Relaxed structures: NaAgIn2Te4

In NaAgIn2Te4, one In atom in 8 was replaced by Ge, Cd or Hg. All runs used one cell of 32 atoms, in which the atoms and the lattice relaxed.

Ge substituting for In in NaAgIn2Te4 (I-42m), 1 in 8, relaxed in r2SCAN:
{"group": "I-4", "cell": {"a": 9.095, "c": 27.716}, "sites": [["Ag", "8g", 0.2458, 0.2523, 0.3747], ["Ge", "2c", 0, 0.5, 0.25], ["In", "2a", 0, 0, 0], ["In", "2b", 0, 0, 0.5], ["In", "2d", 0, 0.5, 0.75], ["In", "4e", 0, 0, 0.2485], ["In", "4f", 0, 0.5, 0.5011], ["Na", "8g", 0.244, 0.7493, 0.3741], ["Te", "8g", 0.0107, 0.749, 0.06], ["Te", "8g", 0.0114, 0.2514, 0.8112], ["Te", "8g", 0.0121, 0.7515, 0.5611], ["Te", "8g", 0.0143, 0.2547, 0.3071]]}

Ge substituting for In in NaAgIn2Te4 (I-42m), 1 in 8, relaxed in PBEsol:
{"group": "I-4", "cell": {"a": 9.057, "c": 27.256}, "sites": [["Ag", "8g", 0.2466, 0.2532, 0.3748], ["Ge", "2c", 0, 0.5, 0.25], ["In", "2a", 0, 0, 0], ["In", "2b", 0, 0, 0.5], ["In", "2d", 0, 0.5, 0.75], ["In", "4e", 0, 0, 0.2481], ["In", "4f", 0, 0.5, 0.5013], ["Na", "8g", 0.2416, 0.7497, 0.3738], ["Te", "8g", 0.0122, 0.7489, 0.0607], ["Te", "8g", 0.0127, 0.2518, 0.8122], ["Te", "8g", 0.0146, 0.7517, 0.5619], ["Te", "8g", 0.0183, 0.2551, 0.3074]]}

Cd substituting for In in NaAgIn2Te4 (I-42m), 1 in 8, relaxed in r2SCAN:
{"group": "I-4", "cell": {"a": 9.061, "c": 27.993}, "sites": [["Ag", "8g", 0.2464, 0.7515, 0.6258], ["Cd", "2c", 0, 0.5, 0.25], ["In", "2a", 0, 0, 0], ["In", "2b", 0, 0, 0.5], ["In", "2d", 0, 0.5, 0.75], ["In", "4e", 0, 0, 0.2529], ["In", "4f", 0, 0.5, 0.0019], ["Na", "8g", 0.2469, 0.2497, 0.6254], ["Te", "8g", 0.0125, 0.7478, 0.5592], ["Te", "8g", 0.0128, 0.2501, 0.3108], ["Te", "8g", 0.013, 0.752, 0.0612], ["Te", "8g", 0.013, 0.2483, 0.8095]]}

Cd substituting for In in NaAgIn2Te4 (I-42m), 1 in 8, relaxed in PBEsol:
{"group": "I-4", "cell": {"a": 9.01, "c": 27.578}, "sites": [["Ag", "8g", 0.2469, 0.751, 0.6256], ["Cd", "2c", 0, 0.5, 0.25], ["In", "2a", 0, 0, 0], ["In", "2b", 0, 0, 0.5], ["In", "2d", 0, 0.5, 0.75], ["In", "4e", 0, 0, 0.2528], ["In", "4f", 0, 0.5, 0.002], ["Na", "8g", 0.2463, 0.2491, 0.6257], ["Te", "8g", 0.015, 0.7521, 0.0621], ["Te", "8g", 0.0152, 0.7477, 0.5598], ["Te", "8g", 0.0154, 0.2483, 0.8101], ["Te", "8g", 0.0155, 0.2513, 0.3111]]}

Hg substituting for In in NaAgIn2Te4 (I-42m), 1 in 8, relaxed in r2SCAN:
{"group": "I-4", "cell": {"a": 9.062, "c": 27.982}, "sites": [["Ag", "8g", 0.2459, 0.7521, 0.6255], ["Hg", "2c", 0, 0.5, 0.25], ["In", "2a", 0, 0, 0], ["In", "2b", 0, 0, 0.5], ["In", "2d", 0, 0.5, 0.75], ["In", "4e", 0, 0, 0.2524], ["In", "4f", 0, 0.5, 0.0016], ["Na", "8g", 0.2484, 0.2505, 0.6256], ["Te", "8g", 0.0113, 0.7481, 0.5593], ["Te", "8g", 0.0128, 0.2495, 0.3108], ["Te", "8g", 0.0135, 0.7518, 0.0611], ["Te", "8g", 0.0138, 0.2487, 0.8096]]}

Hg substituting for In in NaAgIn2Te4 (I-42m), 1 in 8, relaxed in PBEsol:
{"group": "I-4", "cell": {"a": 9.014, "c": 27.56}, "sites": [["Ag", "8g", 0.2465, 0.7516, 0.6252], ["Hg", "2c", 0, 0.5, 0.25], ["In", "2a", 0, 0, 0], ["In", "2b", 0, 0, 0.5], ["In", "2d", 0, 0.5, 0.75], ["In", "4e", 0, 0, 0.2525], ["In", "4f", 0, 0.5, 0.0018], ["Na", "8g", 0.2476, 0.2502, 0.626], ["Te", "8g", 0.0138, 0.748, 0.56], ["Te", "8g", 0.0148, 0.7519, 0.062], ["Te", "8g", 0.0157, 0.2508, 0.3112], ["Te", "8g", 0.0167, 0.2485, 0.8102]]}
